AgH4C2N3O2 (P21/c)

AgH4C2N3O2 was modelled from AgH4C2N3S2 (P21/c) by replacing S by O.

We optimised the atoms and lattice with plane-wave rVV10 in our DFT code, keeping the symmetry. We then ran G0W0@PBEsol (VASP) on the result.

Computing times, on virtual CPUs of a shared AMD EPYC server
Method | k-points | One run
rVV10 (our DFT code) | 6×2×3 | 77 s on 2 CPUs
revPBE0 (VASP) | 3×1×2 | not given
HSE06+D3(BJ) (VASP) | 4×1×2 | not given
G0W0@PBEsol (VASP) | 3×1×2 | not given
evGW0@r2SCAN (VASP) | 3×1×1 | not given
One run is the wall time to compute the 48-atom cell from scratch, at fixed geometry with those k-points, plus any analysis of its bands, orbitals and charges, which differs between methods. Semilocal runs correct the energies, forces and stresses of HSE06+D3(BJ) (VASP) for a coarse k-mesh, and a single run's time leaves them out.

The G0W0@PBEsol gap is rough, as its basis and k-mesh aren't fully converged. The formation energy's elemental references include diamond-cubic C. The geometry comes from the rVV10 functional, which tends to make lattice constants too large, by up to about 3%.

data_AgH4C2N3O2
_symmetry_space_group_name_H-M 'P21/c'
_symmetry_Int_Tables_number 14
_cell_length_a 3.889
_cell_length_b 15.909
_cell_length_c 8.914
_cell_angle_alpha 90
_cell_angle_beta 107.72
_cell_angle_gamma 90
loop_
_atom_site_label
_atom_site_fract_x
_atom_site_fract_y
_atom_site_fract_z
H1 0.7904 0.2092 0.0621
H2 0.1615 0.7462 0.2441
H3 0.403 0.0423 0.1781
H4 0.1264 0.1012 0.0191
C1 0.128 0.1402 0.2385
C2 0.4523 0.3898 0.2898
N1 0.3441 0.8348 0.1528
N2 0.2106 0.0871 0.1362
N3 0.0867 0.7058 0.3187
O1 0.2485 0.45 0.2354
O2 0.2447 0.1273 0.3893
Ag1 0.7755 0.4244 0.0169

Band gap (eV): rVV10 gives 2.10, G0W0@PBEsol gives 4.23
Formation energy (eV/atom): rVV10 gives −0.417
Volume per atom (Å³): rVV10 gives 10.94
Harmonic-mean electron mass (m_e): rVV10 gives 1.550

In rVV10 the gap is direct; the valence edge is mainly Ag d and O p. The self-consistent evGW0@r2SCAN in the program VASP gives a band gap of 4.90 eV. r2SCAN+D3(BJ) in our DFT code has no result, as its relaxation didn't settle in 14 steps. The machine-learned potential SevenNet-0+D3(BJ) has no result, as it relaxes the crystal to another structure.